Relaxed structures: ScGaO3

One point defect at a time was put into ScGaO3: Ga-on-Sc antisite (site 1 of 2); Sc interstitial; Ga interstitial. The perfect cell has 40 atoms. Its lattice was held, and the atoms relaxed.

ScGaO3 (R3), relaxed in r2SCAN:
{"group": "R3", "cell": {"a": 5.151, "c": 14.71}, "sites": [["Ga", "3a", 0, 0, 0.3045], ["Ga", "3a", 0, 0, 0.9976], ["O", "9b", 0.0098, 0.3195, 0.5943], ["O", "9b", 0.0487, 0.7025, 0.0713], ["Sc", "3a", 0, 0, 0.4997], ["Sc", "3a", 0, 0, 0.7015]]}

ScGaO3 (R3), relaxed in PBEsol:
{"group": "R3", "cell": {"a": 5.147, "c": 14.674}, "sites": [["Ga", "3a", 0, 0, 0.0025], ["Ga", "3a", 0, 0, 0.6955], ["O", "9b", 0.0132, 0.6317, 0.2616], ["O", "9b", 0.0255, 0.3486, 0.0727], ["Sc", "3a", 0, 0, 0.2986], ["Sc", "3a", 0, 0, 0.5005]]}

ScGaO3 (R3), relaxed in r2SCAN+rVV10:
{"group": "R3", "cell": {"a": 5.142, "c": 14.64}, "sites": [["Ga", "3a", 0, 0, 0.304], ["Ga", "3a", 0, 0, 0.9976], ["O", "9b", 0.0102, 0.32, 0.594], ["O", "9b", 0.0488, 0.7031, 0.0715], ["Sc", "3a", 0, 0, 0.4998], ["Sc", "3a", 0, 0, 0.7021]]}

A neutral Ga-on-Sc antisite (site 1 of 2) in ScGaO3 (R3), 40-atom cell, relaxed in r2SCAN:
{"group": "R3", "cell": {"a": 10.302, "c": 14.71}, "sites": [["Ga", "3a", 0, 0, 0.0009], ["Ga", "3a", 0, 0, 0.3009], ["Ga", "3a", 0, 0, 0.6924], ["Ga", "9b", 0.0019, 0.5015, 0.3059], ["Ga", "9b", 0.1676, 0.8319, 0.3308], ["O", "9b", 0.0059, 0.6912, 0.7384], ["O", "9b", 0.0067, 0.1779, 0.7351], ["O", "9b", 0.0108, 0.3369, 0.9284], ["O", "9b", 0.0113, 0.8385, 0.9304], ["O", "9b", 0.02, 0.1626, 0.4043], ["O", "9b", 0.1599, 0.1544, 0.5928], ["O", "9b", 0.1612, 0.6748, 0.9273], ["O", "9b", 0.1771, 0.0255, 0.0734], ["Sc", "3a", 0, 0, 0.4982], ["Sc", "9b", 0.0076, 0.5045, 0.5002], ["Sc", "9b", 0.1668, 0.8326, 0.0356]]}

A neutral Ga-on-Sc antisite (site 1 of 2) in ScGaO3 (R3), 40-atom cell, relaxed in PBEsol:
{"group": "R3", "cell": {"a": 10.295, "c": 14.674}, "sites": [["Ga", "3a", 0, 0, 0.0008], ["Ga", "3a", 0, 0, 0.3013], ["Ga", "3a", 0, 0, 0.6919], ["Ga", "9b", 0.0018, 0.5012, 0.3059], ["Ga", "9b", 0.1675, 0.832, 0.3306], ["O", "9b", 0.0059, 0.6908, 0.7389], ["O", "9b", 0.0069, 0.1785, 0.7355], ["O", "9b", 0.012, 0.3371, 0.928], ["O", "9b", 0.0122, 0.8387, 0.9302], ["O", "9b", 0.0193, 0.1621, 0.4047], ["O", "9b", 0.1597, 0.1541, 0.5922], ["O", "9b", 0.161, 0.6755, 0.927], ["O", "9b", 0.1772, 0.0252, 0.0739], ["Sc", "3a", 0, 0, 0.4979], ["Sc", "9b", 0.0072, 0.5044, 0.5001], ["Sc", "9b", 0.1666, 0.8326, 0.0356]]}

A neutral Ga-on-Sc antisite (site 1 of 2) in ScGaO3 (R3), 40-atom cell, relaxed in r2SCAN+rVV10:
{"group": "R3", "cell": {"a": 10.283, "c": 14.64}, "sites": [["Ga", "3a", 0, 0, 0.0011], ["Ga", "3a", 0, 0, 0.3003], ["Ga", "3a", 0, 0, 0.6929], ["Ga", "9b", 0.0019, 0.5016, 0.3054], ["Ga", "9b", 0.1676, 0.8319, 0.3306], ["O", "9b", 0.0056, 0.6913, 0.7386], ["O", "9b", 0.0064, 0.1778, 0.7354], ["O", "9b", 0.0107, 0.337, 0.9281], ["O", "9b", 0.0113, 0.8388, 0.9303], ["O", "9b", 0.0203, 0.1629, 0.4045], ["O", "9b", 0.1602, 0.1545, 0.5924], ["O", "9b", 0.161, 0.6746, 0.9269], ["O", "9b", 0.1769, 0.0254, 0.0738], ["Sc", "3a", 0, 0, 0.4981], ["Sc", "9b", 0.0078, 0.5044, 0.5003], ["Sc", "9b", 0.1667, 0.8325, 0.0363]]}

A neutral Sc interstitial in ScGaO3 (R3), 40-atom cell, relaxed in r2SCAN:
41
Lattice="-5.1508 -2.9738 4.9032 5.1508 -2.9738 4.9032 0 5.9476 4.9032" pbc="T T T"
Sc 0.048 0.142 2.144
O -0.992 -1.466 3.837
O -0.842 1.521 3.779
O 1.688 -0.082 3.864
Ga -0.04 0.001 4.767
Ga 2.541 1.516 4.897
Sc 2.534 -1.472 5.378
Sc -2.649 -1.451 5.472
Sc -0.029 2.97 5.474
O -1.895 -3.331 5.705
O -2.006 3.092 5.841
O 3.7 0.077 5.894
O 0.562 -1.473 5.994
O -1.576 0.236 5.987
O 0.929 1.24 6.01
O 3.363 -3.048 6.219
O 0.789 4.308 6.571
O -3.977 -1.224 6.828
Sc 2.632 4.262 7.284
Sc 0.003 -0.024 7.402
O -3.557 2.738 8.045
O -0.989 -4.389 8.621
O -0.969 -1.312 8.689
O 1.623 -0.077 8.677
O -0.703 1.456 8.661
O 1.704 -3.16 8.81
O 4.338 1.481 8.814
O 1.785 3.051 8.824
O -3.551 0.108 9.02
Ga -2.504 1.612 9.062
Ga -0.103 -2.857 9.3
Ga 2.547 1.437 9.376
Ga 2.569 -1.496 9.699
Ga -0.008 3.004 9.695
Sc 0.006 0.036 10.313
O 0.888 -1.71 10.693
O 0.911 1.708 10.85
O -1.799 -0.176 11.05
Sc 2.448 1.484 12.233
Sc 0.061 -2.695 12.278
Ga 0.161 0.123 14.195

A neutral Sc interstitial in ScGaO3 (R3), 40-atom cell, relaxed in PBEsol:
41
Lattice="-5.1475 -2.9719 4.8913 5.1475 -2.9719 4.8913 0 5.9438 4.8913" pbc="T T T"
Sc 0.05 0.143 2.146
O -0.997 -1.46 3.807
O 1.686 -0.09 3.844
O -0.837 1.529 3.762
Ga -0.045 -0.001 4.755
Ga 2.531 1.511 4.873
Sc -2.657 -1.459 5.433
Sc 2.532 -1.47 5.362
Sc -0.03 2.97 5.459
O -1.882 -3.314 5.712
O -1.998 3.091 5.831
O 3.689 0.074 5.898
O 0.57 -1.473 5.986
O -1.586 0.213 5.979
O 0.916 1.245 6.006
O 3.374 -3.036 6.199
O 0.799 4.324 6.527
O -3.966 -1.236 6.803
Sc 2.63 4.272 7.264
Sc -0.003 -0.031 7.38
O -3.504 2.787 8.083
O -1.013 -4.389 8.61
O -0.695 1.439 8.649
O -0.959 -1.308 8.673
O 1.609 -0.089 8.654
O 1.707 -3.166 8.785
O 4.348 1.469 8.78
O 1.783 3.06 8.791
O -3.57 0.1 8.978
Ga -2.499 1.59 9.074
Ga -0.104 -2.862 9.286
Ga 2.544 1.433 9.329
Ga 2.567 -1.499 9.678
Ga -0.009 3.004 9.665
Sc 0.003 0.034 10.286
O 0.89 -1.7 10.699
O 0.915 1.702 10.828
O -1.811 -0.15 11.002
Sc 0.055 -2.716 12.246
Sc 2.45 1.492 12.18
Ga 0.153 0.122 14.181

A neutral Ga interstitial in ScGaO3 (R3), 40-atom cell, spin-polarized, relaxed in r2SCAN:
{"group": "R3", "cell": {"a": 10.302, "c": 14.71}, "sites": [["Ga", "3a", 0, 0, 0.0647], ["Ga", "3a", 0, 0, 0.3101], ["Ga", "3a", 0, 0, 0.8921], ["Ga", "9b", 0.003, 0.4977, 0.0009], ["Ga", "9b", 0.016, 0.5099, 0.3065], ["O", "9b", 0.0014, 0.1682, 0.1041], ["O", "9b", 0.0048, 0.6957, 0.7445], ["O", "9b", 0.0058, 0.3531, 0.602], ["O", "9b", 0.0071, 0.8155, 0.9381], ["O", "9b", 0.0127, 0.2011, 0.7356], ["O", "9b", 0.0202, 0.1608, 0.4107], ["O", "9b", 0.162, 0.6707, 0.934], ["O", "9b", 0.1641, 0.1474, 0.5969], ["Sc", "3a", 0, 0, 0.5048], ["Sc", "3a", 0, 0, 0.71], ["Sc", "9b", 0.0017, 0.5035, 0.506], ["Sc", "9b", 0.1651, 0.8262, 0.0419]]}

A neutral Ga interstitial in ScGaO3 (R3), 40-atom cell, spin-polarized, relaxed in PBEsol:
{"group": "R3", "cell": {"a": 10.295, "c": 14.674}, "sites": [["Ga", "3a", 0, 0, 0.062], ["Ga", "3a", 0, 0, 0.3098], ["Ga", "3a", 0, 0, 0.8897], ["Ga", "9b", 0.0028, 0.4979, 0.0009], ["Ga", "9b", 0.0148, 0.5091, 0.3073], ["O", "9b", 0.0007, 0.1684, 0.1032], ["O", "9b", 0.005, 0.3531, 0.6021], ["O", "9b", 0.0053, 0.6954, 0.7451], ["O", "9b", 0.0087, 0.8166, 0.9385], ["O", "9b", 0.0122, 0.1999, 0.7367], ["O", "9b", 0.0204, 0.1608, 0.4111], ["O", "9b", 0.1618, 0.6713, 0.9335], ["O", "9b", 0.1631, 0.1471, 0.5969], ["Sc", "3a", 0, 0, 0.5045], ["Sc", "3a", 0, 0, 0.7084], ["Sc", "9b", 0.0012, 0.5033, 0.506], ["Sc", "9b", 0.1654, 0.8262, 0.0422]]}

A neutral Ga interstitial in ScGaO3 (R3), 40-atom cell, spin-polarized, relaxed in r2SCAN+rVV10:
{"group": "R3", "cell": {"a": 10.283, "c": 14.64}, "sites": [["Ga", "3a", 0, 0, 0.0602], ["Ga", "3a", 0, 0, 0.3045], ["Ga", "3a", 0, 0, 0.8874], ["Ga", "9b", 0.003, 0.4976, 0.9957], ["Ga", "9b", 0.016, 0.5098, 0.3014], ["O", "9b", 0.0013, 0.1684, 0.0996], ["O", "9b", 0.0041, 0.6958, 0.74], ["O", "9b", 0.0055, 0.353, 0.597], ["O", "9b", 0.0072, 0.8159, 0.9338], ["O", "9b", 0.0125, 0.201, 0.7309], ["O", "9b", 0.0208, 0.1612, 0.4059], ["O", "9b", 0.1618, 0.6707, 0.9286], ["O", "9b", 0.1645, 0.1476, 0.5914], ["Sc", "3a", 0, 0, 0.4998], ["Sc", "3a", 0, 0, 0.7052], ["Sc", "9b", 0.0024, 0.504, 0.5013], ["Sc", "9b", 0.165, 0.8259, 0.0378]]}
